La2YCd (P4/mmm)

La2YCd was derived from La2YSn (P4/mmm) by replacing Sn by Cd.

Method
Structure relaxed by r2SCAN in our DFT code. Relaxed separately: the hybrid HSE06 (our DFT code).

Computing times, on virtual CPUs of a shared AMD EPYC server
Method | k-points | One run
r2SCAN (our DFT code) | 8×8×7 | 37 s on 1 CPU
r2SCAN+SOC (our DFT code) | 8×8×7 | 60 s on 1 CPU
SCAN+rVV10 (VASP) | 8×8×7 | not given
HSE06 (our DFT code) | 7×7×6 | 26 s on 4 CPUs
HSE12+SOC (our DFT code) | 7×7×6 | 1.8 min on 12 CPUs
One run is the wall time to compute the 4-atom cell from scratch, at fixed geometry with those k-points, plus any analysis of its bands, orbitals and charges, which differs between methods.

A machine-learned potential finds that this structure, once disturbed, distorts and gains at least 13 meV per atom. The plasma energy is the unscreened one, from the bands' slopes on the Fermi surface, which was sampled on a fine grid of its own, and not on the k-mesh. It is not the plasmon's energy, which is shifted by transitions between bands. Among metals that have been measured, Drude fits to optical data mostly come within 10% of such values for simple and noble metals. They are up to about 40% lower for transition metals and their compounds, and lower still for strongly correlated ones. The mean over directions is a root mean square. The product ρλ of resistivity and mean free path follows from the Fermi surface alone, which was sampled on a fine grid of its own, and not on the k-mesh. It assumes one mean free path λ for all electrons, and gives neither ρ nor λ by itself. The smaller it is, the less resistivity a thin film's or wire's surfaces add. As a guide to real films it is rough: among metals that have been measured, fits to resistivity against thickness match it for some, and are larger for most, at times tenfold. The mean over directions is a harmonic one. HSE06 tends to make a metal's bands too wide and its moments too large, so a GGA is often nearer to measurement.

Structure
data_La2YCd
_symmetry_space_group_name_H-M 'P4/mmm'
_symmetry_Int_Tables_number 123
_cell_length_a 4.947
_cell_length_b 4.947
_cell_length_c 5.128
_cell_angle_alpha 90
_cell_angle_beta 90
_cell_angle_gamma 90
loop_
_atom_site_label
_atom_site_fract_x
_atom_site_fract_y
_atom_site_fract_z
Y1 0 0 0
Cd1 0.5 0.5 0
La1 0 0.5 0.5

Properties
Method | Formation energy (eV/atom) | Volume per atom (Å³) | Drude plasma energy (mean over directions), in eV | Resistivity times mean free path, ρλ (mean over directions), in 10⁻¹⁶ Ω m²
r2SCAN | −0.127 | 31.38 | 3.33 | 15.6
HSE06 | −0.117 | 32.17 | n/a | n/a

It has no band gap in r2SCAN, and the states at the Fermi level are mainly La d and Y d. It has none in HSE06 or HSE12+SOC either. LDA in the program GPAW has no result, as it didn't converge within the allowed steps.

Stability
At 0 K, PBEsol in our DFT code finds it unstable, with imaginary vibration at the zone centre (down to 34i cm⁻¹).